Relaxed structures: RbKAuBr4

In RbKAuBr4, every K atom was replaced by Li, Na or Cs. Each began in the structure of RbKAuBr4, and the atoms and the lattice relaxed within its symmetry.

RbKAuBr4 (Pmmm), relaxed in LDA (SIESTA):
{"group": "Pmmm", "cell": {"a": 4.195, "b": 7.175, "c": 7.326}, "sites": [["Au", "1a", 0, 0, 0], ["Br", "4u", 0, 0.2566, 0.2449], ["K", "1f", 0.5, 0.5, 0], ["Rb", "1d", 0.5, 0, 0.5]]}

RbLiAuBr4 (Pmmm), unstable to distortion according to a learned potential, relaxed in PBEsol (VASP):
{"group": "Pmmm", "cell": {"a": 3.918, "b": 7.098, "c": 7.672}, "sites": [["Au", "1a", 0, 0, 0], ["Br", "4u", 0, 0.2662, 0.2232], ["Li", "1f", 0.5, 0.5, 0], ["Rb", "1d", 0.5, 0, 0.5]]}

RbLiAuBr4 (Pmmm), unstable to distortion according to a learned potential, relaxed in LDA (SIESTA):
{"group": "Pmmm", "cell": {"a": 3.784, "b": 7.067, "c": 7.37}, "sites": [["Au", "1a", 0, 0, 0], ["Br", "4u", 0, 0.2714, 0.2314], ["Li", "1f", 0.5, 0.5, 0], ["Rb", "1d", 0.5, 0, 0.5]]}

RbNaAuBr4 (Pmmm), unstable to distortion according to a learned potential, relaxed in PBEsol (VASP):
{"group": "Pmmm", "cell": {"a": 4.105, "b": 7.166, "c": 7.669}, "sites": [["Au", "1a", 0, 0, 0], ["Br", "4u", 0, 0.2594, 0.2282], ["Na", "1f", 0.5, 0.5, 0], ["Rb", "1d", 0.5, 0, 0.5]]}

RbNaAuBr4 (Pmmm), unstable to distortion according to a learned potential, relaxed in LDA (SIESTA):
{"group": "Pmmm", "cell": {"a": 3.938, "b": 7.104, "c": 7.371}, "sites": [["Au", "1a", 0, 0, 0], ["Br", "4u", 0, 0.2657, 0.2363], ["Na", "1f", 0.5, 0.5, 0], ["Rb", "1d", 0.5, 0, 0.5]]}

CsRbAuBr4 (Pmmm), relaxed in PBEsol (VASP):
{"group": "Pmmm", "cell": {"a": 4.667, "b": 7.407, "c": 7.84}, "sites": [["Au", "1a", 0, 0, 0], ["Br", "4u", 0, 0.2461, 0.229], ["Cs", "1d", 0.5, 0, 0.5], ["Rb", "1f", 0.5, 0.5, 0]]}

CsRbAuBr4 (Pmmm), relaxed in LDA (SIESTA):
{"group": "Pmmm", "cell": {"a": 4.511, "b": 7.213, "c": 7.511}, "sites": [["Au", "1a", 0, 0, 0], ["Br", "4u", 0, 0.2555, 0.2394], ["Cs", "1d", 0.5, 0, 0.5], ["Rb", "1f", 0.5, 0.5, 0]]}
